Trigonal Mo3MnIn2C2 from first principles

Mo3MnIn2C2 was built from Mo3MnGa2C2 (P3m1) by replacing Ga by In.

VASP relaxed the cell in r2SCAN, with PBE PAW potentials (C, Mn_pv, Mo_sv, In_d), a 520 eV cutoff, Gaussian smearing of 0.1 eV. A copy was also relaxed with PBEsol (VASP) and the machine-learned potential PET-OMat-S.

Computing times, on virtual CPUs of a shared Intel Xeon server
Method | k-points | One run
r2SCAN (VASP) | 14×14×3 | not given
r2SCAN (GPAW) | 14×14×3 | 12 min on 8 CPUs
PBEsol (VASP) | 14×14×3 | not given
RPA@PBEsol (VASP) | n/a | not given
PET-OMat-S | n/a | under 1 s on 1 CPU
PBEsol+DMFT (w2dynamics) | 14×14×4 | not given
One run is the wall time to compute the 8-atom cell from scratch, at fixed geometry with those k-points, plus any analysis of its bands, orbitals and charges, which differs between methods. The RPA's time for a cell covers about twenty starts of its program, on the primitive cell and several k-meshes, which count as one run. DMFT's k-points and times are for primitive cells, which can have fewer atoms, and one run covers its bands and all the iterations of its loop.

r2SCAN tends to overstate a metal's moments. The formation energy's elemental references include diamond-cubic C and antiferromagnetic fcc Mn. The density of states is a broadened average over interpolated bands, and can be 20% or more from the value at the Fermi level itself. The spins were started parallel, and another order may lie lower.

Property | r2SCAN | PBEsol | PET-OMat-S
Formation energy (eV/atom) | −0.060 | −0.072 | −0.034
Spin moment per atom (μB) | 0.29 | 0.21 | n/a
Volume per atom (Å³) | 14.37 | 13.78 | 14.22
Bulk modulus (GPa) | n/a | n/a | 155
Density of states at E_F (states/eV per atom) | 0.49 | 0.58 | n/a

It has no band gap in r2SCAN, and the states at the Fermi level are mainly Mo d. Dynamical mean-field theory (PBEsol+DMFT in w2dynamics; U = 6 eV and J = 0.76 eV on Mn d; U = 3.2 eV and J = 0.53 eV on Mo d) describes the paramagnet at 600 K. Such results depend on U and J. The paramagnet is a bad metal, in which d electrons of Mn scatter too strongly to form quasiparticles, so it has no mass enhancement. It has unscreened d moments of up to 2.0 μB.

At 0 K, PET-OMat-S finds no imaginary vibration in a supercell of 32 atoms. The RPA's numerical error is about 5 meV per atom in a crystal with a clear gap and 15 in one without (40 in a magnetic metal), or at times three times that, so it doesn't resolve smaller differences. Its formation energies count from magnetic elements whose own energies can be 0.1 to 0.2 eV per atom off. In RPA@PBEsol (VASP), at the r2SCAN geometry and so with some strain energy, this crystal's formation energy from the elements is −0.043 eV/atom.

data_Mo3MnIn2C2
_symmetry_space_group_name_H-M 'P3m1'
_symmetry_Int_Tables_number 156
_cell_length_a 3.113
_cell_length_b 3.113
_cell_length_c 13.7
_cell_angle_alpha 90
_cell_angle_beta 90
_cell_angle_gamma 120
loop_
_atom_site_label
_atom_site_fract_x
_atom_site_fract_y
_atom_site_fract_z
C1 0.6667 0.3333 0.4211
C2 0.6667 0.3333 0.9119
Mn1 0.3333 0.6667 0.8386
In1 0 0 0.6738
In2 0.3333 0.6667 0.1667
Mo1 0 0 0.9921
Mo2 0 0 0.3394
Mo3 0.3333 0.6667 0.5033